Cubic Li2Co3B from first principles

The starting structure is that of Li2Pd3B (P4332), with Pd replaced by Co.

Method
VASP relaxed the atoms and the lattice in PBE, with PBE PAW potentials (Li_sv, B, Co), a 520 eV cutoff, Gaussian smearing of 0.1 eV and 4×4×4 k-points along the computed cell's own vectors. The spins are collinear and spin–orbit coupling is left out, so no moment has an orbital part. An atom's moment is the part within a sphere round it, so the atoms' moments needn't add up to the cell's. In a test, such moments on V to Ni lay typically 0.2 to 0.4 μB from measured ordered moments. In a test, a search of spin orders like the one below ended with antiparallel spins for three in four known antiferromagnets, and with parallel ones for seven in eight ferromagnets.

Computing times, on virtual CPUs of a shared Intel Xeon server
Method | k-points | Work | Runs | Total CPU time
PBE (VASP) | 4×4×4 | 1 cell of 24 atoms, relaxed | 4 | 2.9 h
A total includes any relaxation, mostly from another method's geometry, and further runs for band edges, spin states, other properties or references, whose cells and meshes can differ.

A machine-learned potential finds that the relaxed structure, once disturbed, distorts and gains about 14 meV per atom or more. The PBE formation energy is against the pure elements, each relaxed by the same method, and has no fitted corrections. In a test on known compounds, such values lay typically 0.05 eV per atom from measured enthalpies, and over 0.18 in one case of ten. It doesn't show whether the crystal is stable against other compounds.

Structure
The crystal is cubic (P4332). Its 24-atom cell in fractional coordinates:
a, b, c = 6.299, 6.299, 6.299 Å; α, β, γ = 90°, 90°, 90°
Li 0.6866 0.1866 0.3134
Li 0.5634 0.9366 0.0634
Li 0.9366 0.0634 0.5634
Li 0.4366 0.4366 0.4366
Li 0.3134 0.6866 0.1866
Li 0.0634 0.5634 0.9366
Li 0.8134 0.8134 0.8134
Li 0.1866 0.3134 0.6866
B 0.625 0.375 0.875
B 0.875 0.625 0.375
B 0.375 0.875 0.625
B 0.125 0.125 0.125
Co 0.9555 0.875 0.2055
Co 0.625 0.7945 0.4555
Co 0.375 0.2945 0.0445
Co 0.875 0.2055 0.9555
Co 0.0445 0.375 0.2945
Co 0.5445 0.125 0.7055
Co 0.125 0.7055 0.5445
Co 0.7945 0.4555 0.625
Co 0.2945 0.0445 0.375
Co 0.2055 0.9555 0.875
Co 0.7055 0.5445 0.125
Co 0.4555 0.625 0.7945

Spin moments in μB, in the same order of atoms:
PBE: −0.02 −0.02 −0.02 −0.02 −0.02 −0.02 −0.02 −0.02 −0.07 −0.07 −0.07 −0.07 1.07 1.07 1.07 1.07 1.07 1.07 1.07 1.07 1.07 1.07 1.07 1.07

Results
Net spin moment of the 24-atom cell: PBE gives 11.63 μB
Formation energy: PBE gives 0.002 eV/atom
Volume: PBE gives 10.41 Å³ per atom

In PBE the state given has parallel spins, and no gap or one of under 0.1 eV. Its spins started with sizes of 2.5 μB on Co. The crystal was first relaxed from a start with parallel spins, and two other patterns of signs were then tried at that geometry. The first state is the one given. The nearest other had no atom with a moment of 0.1 μB or more, with a net moment of 0.00 μB for this cell, and lay 51 meV per atom of Co above it. An order that wasn't tried may lie lower. The relaxation kept the symmetry of the atoms and their starting spins. Any distortions of under 0.02 Å were then averaged out.